Relaxed structures: Al4C3

In Al4C3, one C atom in 27 (5-fold site) was replaced by As or Sb. All runs used one cell of 63 atoms, in which the atoms and the lattice relaxed.

As substituting for C (5-fold site) in Al4C3 (R-3m), 1 in 27, relaxed in r2SCAN:
63
Lattice="3.3666 -3.8912 -8.3886 1.6866 -4.8612 8.3886 -10.095 0.0066 -0.0011" pbc="T T T"
C -6.731 -3.886 -8.351
C -5.02 -2.898 -5.48
C -1.68 -2.91 -5.479
C 1.657 -2.908 -5.465
Al -6.73 -3.885 -5.295
Al -0.027 -3.912 -5.167
Al -3.334 -3.897 -5.144
Al 3.373 -6.097 -3.383
Al -4.828 -2.788 -3.367
Al 1.46 -2.783 -3.383
Al -3.361 -5.835 -3.281
Al 0.002 -5.834 -3.289
Al -1.677 -2.914 -3.275
C -5.013 -6.836 -2.926
C -1.678 -6.804 -2.941
C 1.655 -6.838 -2.938
C -3.319 -3.895 -2.937
C -0.041 -3.9 -2.938
As -6.735 -3.888 -2.775
Al -5.058 -6.803 -0.987
Al -1.671 -6.8 -1.011
Al 1.694 -6.802 -1.003
Al -3.363 -3.874 -0.997
Al 0.01 -3.884 -1.003
Al -8.421 -0.979 -0.987
Al -5.037 -0.975 -0.997
Al -1.684 -0.972 -0.986
Al -6.733 -3.887 -0.547
C -1.671 -8.742 -0.01
C -3.353 -5.829 -0.01
C -0.001 -5.836 -0.017
C -1.682 -2.918 -0.002
C -3.368 0.002 -0.002
C 3.365 -5.868 0.097
C -5.014 -2.895 0.088
C 1.654 -2.904 0.097
Al -3.333 -7.759 0.965
Al 0.011 -7.772 0.972
Al 3.336 -7.766 0.987
Al -4.942 -4.895 1.03
Al -1.672 -4.857 0.972
Al 1.58 -4.923 1.034
Al -0.005 -1.98 0.987
Al -3.372 -1.947 0.995
Al -6.711 -1.832 1.03
C -5.033 -4.851 2.944
C -1.674 -4.861 2.909
C 1.672 -4.869 2.945
C -0.003 -1.972 2.924
C -6.718 -1.933 2.944
C -3.368 -1.945 2.929
Al -6.72 -5.796 3.196
Al -3.356 -5.8 3.245
Al -8.38 -2.921 3.196
Al -1.715 -2.928 3.222
Al -0.008 -5.839 3.284
Al -5.043 -2.912 3.268
Al -5.047 -4.855 5.108
Al -1.676 -4.856 5.113
Al 1.688 -4.86 5.1
C -6.74 -5.784 5.463
C -3.346 -5.788 5.452
C 0.003 -5.833 5.456

As substituting for C (5-fold site) in Al4C3 (R-3m), 1 in 27, relaxed in PBEsol:
63
Lattice="3.3663 -3.891 -8.3989 1.6865 -4.8608 8.3989 -10.0969 0.0051 -0.0015" pbc="T T T"
C -6.734 -3.888 -8.359
C -5.022 -2.9 -5.484
C -1.681 -2.909 -5.485
C 1.657 -2.909 -5.468
Al -6.731 -3.886 -5.307
Al -3.336 -3.897 -5.155
Al -0.028 -3.912 -5.178
Al 3.373 -6.101 -3.385
Al -4.829 -2.788 -3.368
Al 1.455 -2.78 -3.385
Al -3.363 -5.836 -3.281
Al 0.001 -5.834 -3.29
Al -1.678 -2.914 -3.274
C -5.012 -6.837 -2.931
C -1.679 -6.804 -2.949
C 1.652 -6.838 -2.944
C -3.32 -3.898 -2.943
C -0.043 -3.902 -2.944
As -6.739 -3.891 -2.776
Al -5.063 -6.803 -0.989
Al -1.673 -6.8 -1.015
Al 1.697 -6.799 -1.006
Al -3.366 -3.873 -1.001
Al 0.013 -3.882 -1.006
Al -8.423 -0.983 -0.989
Al -5.037 -0.979 -1.001
Al -1.683 -0.972 -0.989
Al -6.735 -3.888 -0.543
C -3.353 -5.83 -0.013
C -0.003 -5.836 -0.021
C -1.683 -2.918 -0.003
C -3.368 0.001 -0.003
C 3.364 -5.867 0.103
C -5.015 -2.895 0.09
C 1.654 -2.904 0.103
Al -3.334 -7.759 0.966
Al 0.01 -7.772 0.972
Al 3.334 -7.77 0.99
Al -4.938 -4.898 1.032
Al -1.673 -4.857 0.972
Al 1.574 -4.926 1.037
Al -0.009 -1.98 0.99
Al -3.37 -1.946 0.997
Al -6.711 -1.827 1.032
C -5.034 -4.851 2.95
C -1.674 -4.862 2.914
C -0.004 -1.971 2.931
C -6.719 -1.934 2.95
C -3.369 -1.945 2.935
C 1.671 -4.87 2.952
Al -6.721 -5.798 3.189
Al -3.356 -5.801 3.244
Al -8.382 -2.922 3.189
Al -1.716 -2.929 3.221
Al -0.009 -5.84 3.284
Al -5.044 -2.912 3.265
Al -5.049 -4.855 5.118
Al -1.676 -4.857 5.125
Al 1.688 -4.86 5.11
C -6.741 -5.783 5.468
C -3.349 -5.786 5.456
C 0.003 -5.833 5.461
C -5.039 -4.85 8.386

As substituting for C (5-fold site) in Al4C3 (R-3m), 1 in 27, relaxed in r2SCAN+rVV10:
63
Lattice="3.3631 -3.8873 -8.3807 1.6849 -4.8562 8.3807 -10.0845 0.0067 -0.0012" pbc="T T T"
C -6.724 -3.882 -8.343
C -5.015 -2.895 -5.474
C -1.678 -2.907 -5.474
C 1.656 -2.905 -5.459
Al -6.723 -3.881 -5.29
Al -0.027 -3.908 -5.162
Al -3.331 -3.893 -5.14
Al 3.369 -6.091 -3.379
Al -4.823 -2.785 -3.364
Al 1.458 -2.78 -3.379
Al -3.358 -5.829 -3.277
Al 0.002 -5.828 -3.286
Al -1.675 -2.911 -3.272
C -5.007 -6.829 -2.923
C -1.676 -6.797 -2.939
C 1.653 -6.831 -2.935
C -3.316 -3.891 -2.934
C -0.041 -3.896 -2.935
As -6.728 -3.884 -2.773
Al -5.053 -6.796 -0.986
Al -1.67 -6.793 -1.011
Al 1.693 -6.794 -1.002
Al -3.36 -3.87 -0.996
Al 0.01 -3.88 -1.002
Al -8.412 -0.978 -0.986
Al -5.032 -0.974 -0.996
Al -1.682 -0.971 -0.986
Al -6.726 -3.883 -0.548
C -1.669 -8.733 -0.01
C -3.349 -5.823 -0.01
C -0.001 -5.83 -0.017
C -1.681 -2.915 -0.003
C -3.365 0.002 -0.003
C 3.362 -5.862 0.098
C -5.009 -2.892 0.087
C 1.653 -2.901 0.098
Al -3.329 -7.751 0.964
Al 0.011 -7.764 0.971
Al 3.333 -7.759 0.986
Al -4.937 -4.89 1.029
Al -1.67 -4.852 0.971
Al 1.579 -4.917 1.033
Al -0.005 -1.978 0.986
Al -3.368 -1.944 0.994
Al -6.704 -1.831 1.029
C -1.672 -4.856 2.907
C 1.671 -4.864 2.943
C -5.028 -4.846 2.941
C -0.003 -1.97 2.921
C -6.71 -1.931 2.941
C -3.365 -1.943 2.926
Al -6.712 -5.79 3.192
Al -3.352 -5.794 3.241
Al -8.371 -2.918 3.192
Al -1.713 -2.925 3.218
Al -0.008 -5.833 3.28
Al -5.038 -2.909 3.265
Al -1.674 -4.851 5.109
Al 1.686 -4.855 5.095
Al -5.042 -4.85 5.104
C -3.343 -5.782 5.447
C -6.733 -5.778 5.457
C 0.003 -5.827 5.451

As substituting for C (5-fold site) in Al4C3 (R-3m), 1 in 27, relaxed in HSE06:
63
Lattice="3.3609 -3.8851 -8.3848 1.6841 -4.8532 8.3848 -10.0791 0.0063 -0.0014" pbc="T T T"
C -6.721 -3.88 -8.345
C -5.012 -2.894 -5.478
C -1.677 -2.905 -5.478
C 1.655 -2.903 -5.462
Al -6.719 -3.879 -5.298
Al -0.027 -3.906 -5.167
Al -3.329 -3.891 -5.143
Al 3.367 -6.091 -3.381
Al -4.82 -2.783 -3.366
Al 1.453 -2.776 -3.381
Al -3.357 -5.826 -3.277
Al 0.002 -5.825 -3.286
Al -1.675 -2.91 -3.27
C -5.005 -6.826 -2.923
C -1.676 -6.793 -2.94
C 1.651 -6.828 -2.936
C -3.315 -3.89 -2.935
C -0.042 -3.894 -2.936
As -6.727 -3.884 -2.772
Al -5.052 -6.792 -0.987
Al -1.668 -6.789 -1.012
Al 1.694 -6.789 -1.003
Al -3.358 -3.867 -0.998
Al 0.012 -3.877 -1.003
Al -8.408 -0.979 -0.987
Al -5.028 -0.975 -0.998
Al -1.68 -0.97 -0.986
Al -6.722 -3.881 -0.545
C -3.348 -5.819 -0.011
C -0.001 -5.826 -0.019
C -1.68 -2.913 -0.003
C 3.359 -5.857 0.1
C -5.007 -2.891 0.088
C 1.652 -2.901 0.1
Al 0.011 -7.759 0.971
Al 3.328 -7.754 0.987
Al -3.326 -7.746 0.964
Al -4.933 -4.888 1.03
Al 1.575 -4.916 1.035
Al -1.669 -4.849 0.971
Al -0.006 -1.979 0.987
Al -3.366 -1.943 0.995
Al -6.7 -1.828 1.03
C -1.67 -4.853 2.907
C 1.67 -4.861 2.944
C -5.024 -4.843 2.942
C -0.003 -1.968 2.923
C -6.706 -1.93 2.942
C -3.362 -1.941 2.926
Al -6.708 -5.787 3.189
Al -3.35 -5.791 3.242
Al -8.365 -2.916 3.189
Al -1.712 -2.924 3.218
Al -0.008 -5.83 3.282
Al -5.035 -2.907 3.264
Al 1.686 -4.852 5.1
Al -5.04 -4.847 5.108
Al -1.674 -4.848 5.115
C -3.342 -5.779 5.45
C -6.73 -5.775 5.461
C 0.002 -5.824 5.454
C -1.679 -4.851 8.382
C -5.029 -4.843 8.374

Sb substituting for C (5-fold site) in Al4C3 (R-3m), 1 in 27, relaxed in r2SCAN:
63
Lattice="3.379 -3.9074 -8.4319 1.6944 -4.88 8.4319 -10.133 0.0079 -0.0021" pbc="T T T"
C 3.373 -3.911 -8.388
C -5.029 -2.903 -5.526
C -1.685 -2.92 -5.521
C 1.651 -2.92 -5.5
Al -6.756 -3.901 -5.335
Al -3.339 -3.913 -5.177
Al -0.035 -3.934 -5.207
Al 3.392 -6.212 -3.439
Al -4.777 -2.758 -3.416
Al 1.389 -2.743 -3.439
Al -3.378 -5.861 -3.305
Al 0.004 -5.856 -3.312
Al -1.682 -2.927 -3.294
C 1.652 -6.882 -2.956
C -1.684 -6.83 -2.963
C -3.312 -3.912 -2.96
C -0.06 -3.916 -2.956
C -5.019 -6.88 -2.938
Sb -6.768 -3.908 -2.702
Al -5.09 -6.83 -0.994
Al -1.676 -6.826 -1.028
Al 1.715 -6.828 -1.015
Al -3.377 -3.877 -1.011
Al 0.018 -3.888 -1.015
Al -8.46 -0.993 -0.994
Al -5.046 -0.986 -1.011
Al -1.69 -0.976 -0.996
Al -6.76 -3.903 -0.361
C -0.005 -5.861 -0.029
C -3.359 -5.85 -0.019
C -1.691 -2.927 -0.008
C -3.381 -0.001 -0.008
C -5.01 -2.892 0.135
C 3.377 -5.915 0.153
C 1.639 -2.905 0.153
Al -3.342 -7.788 0.958
Al 0.016 -7.804 0.965
Al 3.343 -7.805 0.995
Al -4.904 -4.929 1.048
Al -1.677 -4.872 0.965
Al -3.382 -1.952 1.008
Al -0.014 -1.989 0.995
Al -6.721 -1.783 1.048
Al 1.534 -4.972 1.053
C -1.677 -4.879 2.911
C -3.38 -1.951 2.948
C -0.009 -1.99 2.931
C -5.046 -4.868 2.96
C 1.674 -4.892 2.96
C -6.739 -1.936 2.96
Al -6.742 -5.814 3.158
Al -8.406 -2.932 3.158
Al -1.73 -2.943 3.225
Al -0.013 -5.866 3.305
Al -3.364 -5.815 3.255
Al -5.059 -2.921 3.282
Al -5.07 -4.875 5.127
Al -1.681 -4.873 5.138
Al 1.702 -4.876 5.113
C 0.004 -5.856 5.477
C -6.773 -5.786 5.494
C -3.35 -5.793 5.472
C -5.051 -4.864 8.412

Sb substituting for C (5-fold site) in Al4C3 (R-3m), 1 in 27, relaxed in PBEsol:
63
Lattice="3.3785 -3.9055 -8.4409 1.693 -4.8786 8.4409 -10.1322 0.0063 -0.0016" pbc="T T T"
C 3.371 -3.91 -8.394
C -5.03 -2.904 -5.529
C -1.685 -2.918 -5.526
C 1.652 -2.922 -5.501
Al -6.754 -3.9 -5.342
Al -3.338 -3.911 -5.186
Al -0.035 -3.933 -5.216
Al 3.393 -6.213 -3.442
Al -4.774 -2.756 -3.418
Al 1.387 -2.739 -3.442
Al -3.379 -5.862 -3.305
Al 0.003 -5.854 -3.311
Al -1.681 -2.926 -3.291
C 1.65 -6.877 -2.962
C -1.684 -6.829 -2.971
C -3.311 -3.915 -2.967
C -0.059 -3.917 -2.962
C -5.016 -6.878 -2.94
Sb -6.766 -3.906 -2.692
Al -5.097 -6.825 -0.994
Al -1.677 -6.825 -1.033
Al 1.719 -6.821 -1.018
Al -3.385 -3.874 -1.016
Al 0.024 -3.884 -1.018
Al -8.459 -1.001 -0.994
Al -5.048 -0.994 -1.016
Al -1.688 -0.975 -0.999
Al -6.763 -3.905 -0.346
C -0.009 -5.861 -0.036
C -3.358 -5.849 -0.024
C -1.692 -2.926 -0.01
C -3.38 -0.003 -0.01
C -5.011 -2.893 0.14
C 3.374 -5.913 0.163
C 1.637 -2.906 0.163
Al -3.344 -7.787 0.958
Al 0.015 -7.802 0.964
Al 3.341 -7.811 0.999
Al -1.678 -4.87 0.964
Al -0.022 -1.986 0.999
Al -3.377 -1.95 1.011
Al 1.522 -4.978 1.057
Al -4.894 -4.93 1.051
Al -6.717 -1.774 1.051
C -1.677 -4.878 2.915
C -0.011 -1.987 2.94
C -5.047 -4.867 2.965
C 1.671 -4.891 2.967
C -3.38 -1.952 2.954
C -6.739 -1.937 2.965
Al -6.742 -5.815 3.145
Al -8.407 -2.931 3.145
Al -1.731 -2.942 3.225
Al -0.015 -5.865 3.307
Al -3.363 -5.814 3.255
Al -5.059 -2.921 3.278
Al -5.073 -4.874 5.136
Al 1.702 -4.874 5.121
Al -1.681 -4.871 5.15
C 0.004 -5.854 5.481
C -6.771 -5.784 5.501
C -3.353 -5.789 5.474
C -5.052 -4.862 8.416

Sb substituting for C (5-fold site) in Al4C3 (R-3m), 1 in 27, relaxed in r2SCAN+rVV10:
63
Lattice="3.3753 -3.9031 -8.4239 1.6925 -4.8747 8.4239 -10.1222 0.0078 -0.0021" pbc="T T T"
C 3.369 -3.907 -8.38
C -5.023 -2.9 -5.52
C -1.683 -2.917 -5.515
C 1.649 -2.917 -5.495
Al -6.749 -3.896 -5.33
Al -3.335 -3.909 -5.173
Al -0.035 -3.93 -5.202
Al 3.389 -6.206 -3.436
Al -4.772 -2.755 -3.413
Al 1.387 -2.74 -3.436
Al -3.374 -5.855 -3.302
Al 0.004 -5.85 -3.308
Al -1.68 -2.924 -3.291
C 1.65 -6.874 -2.954
C -1.682 -6.823 -2.961
C -3.309 -3.909 -2.957
C -0.06 -3.912 -2.954
C -5.013 -6.872 -2.935
Sb -6.761 -3.903 -2.7
Al -5.085 -6.822 -0.993
Al -1.674 -6.819 -1.028
Al 1.713 -6.82 -1.014
Al -3.375 -3.873 -1.01
Al 0.018 -3.884 -1.014
Al -8.451 -0.992 -0.993
Al -5.042 -0.986 -1.01
Al -1.688 -0.974 -0.995
Al -6.753 -3.899 -0.361
C -0.005 -5.855 -0.03
C -3.355 -5.844 -0.02
C -1.689 -2.924 -0.008
C -3.377 -0.001 -0.008
C -5.005 -2.89 0.136
C 3.373 -5.908 0.153
C 1.638 -2.902 0.153
Al -3.339 -7.779 0.957
Al 0.015 -7.795 0.964
Al 3.34 -7.798 0.995
Al -4.899 -4.924 1.047
Al -1.675 -4.867 0.964
Al -0.015 -1.987 0.995
Al -3.377 -1.95 1.007
Al -6.714 -1.781 1.047
Al 1.533 -4.967 1.052
C -1.675 -4.874 2.909
C -0.009 -1.988 2.929
C -3.376 -1.949 2.946
C -5.041 -4.863 2.958
C 1.672 -4.887 2.958
C -6.732 -1.934 2.958
Al -6.735 -5.808 3.154
Al -8.397 -2.928 3.154
Al -1.728 -2.94 3.222
Al -0.013 -5.859 3.301
Al -3.36 -5.809 3.251
Al -5.054 -2.918 3.278
Al -5.065 -4.87 5.122
Al -1.679 -4.868 5.133
Al 1.7 -4.871 5.108
C -6.766 -5.78 5.489
C -3.347 -5.786 5.467
C 0.004 -5.849 5.472
C -5.046 -4.859 8.404

Sb substituting for C (5-fold site) in Al4C3 (R-3m), 1 in 27, relaxed in HSE06:
63
Lattice="3.3728 -3.9006 -8.4273 1.6916 -4.8712 8.4273 -10.1151 0.0079 -0.0023" pbc="T T T"
C 3.367 -3.904 -8.381
C -5.02 -2.898 -5.523
C -1.682 -2.914 -5.519
C 1.649 -2.915 -5.497
Al -6.743 -3.893 -5.338
Al -3.332 -3.905 -5.175
Al -0.035 -3.927 -5.206
Al 3.387 -6.205 -3.438
Al -4.769 -2.753 -3.415
Al 1.384 -2.736 -3.438
Al -3.373 -5.851 -3.301
Al 0.004 -5.846 -3.308
Al -1.679 -2.922 -3.288
C 1.649 -6.869 -2.954
C -1.681 -6.819 -2.962
C -3.308 -3.906 -2.958
C -0.06 -3.909 -2.954
C -5.01 -6.868 -2.934
Sb -6.759 -3.902 -2.699
Al -5.083 -6.817 -0.993
Al -1.673 -6.814 -1.03
Al 1.715 -6.813 -1.015
Al -3.374 -3.87 -1.012
Al 0.021 -3.88 -1.015
Al -8.445 -0.994 -0.993
Al -5.038 -0.987 -1.012
Al -1.685 -0.973 -0.995
Al -6.749 -3.896 -0.361
C -0.005 -5.851 -0.031
C -3.353 -5.839 -0.021
C -1.688 -2.922 -0.009
C -3.375 -0.001 -0.009
C -5.003 -2.888 0.136
C 3.37 -5.902 0.156
C 1.638 -2.902 0.156
Al -3.335 -7.774 0.957
Al 0.016 -7.79 0.964
Al 3.335 -7.793 0.996
Al -4.893 -4.92 1.048
Al -1.674 -4.863 0.964
Al -0.017 -1.987 0.996
Al -3.375 -1.949 1.008
Al -6.708 -1.778 1.048
Al 1.529 -4.965 1.053
C -1.673 -4.87 2.909
C -0.009 -1.985 2.931
C -3.373 -1.947 2.946
C -5.036 -4.859 2.957
C 1.671 -4.883 2.959
C -6.726 -1.932 2.957
Al -6.729 -5.803 3.149
Al -8.39 -2.926 3.149
Al -1.727 -2.938 3.221
Al -0.013 -5.855 3.304
Al -3.357 -5.804 3.252
Al -5.05 -2.916 3.277
Al -5.062 -4.866 5.126
Al -1.679 -4.864 5.14
Al 1.699 -4.867 5.113
C -6.761 -5.776 5.494
C -3.346 -5.783 5.469
C 0.004 -5.846 5.475
C -5.042 -4.855 8.407
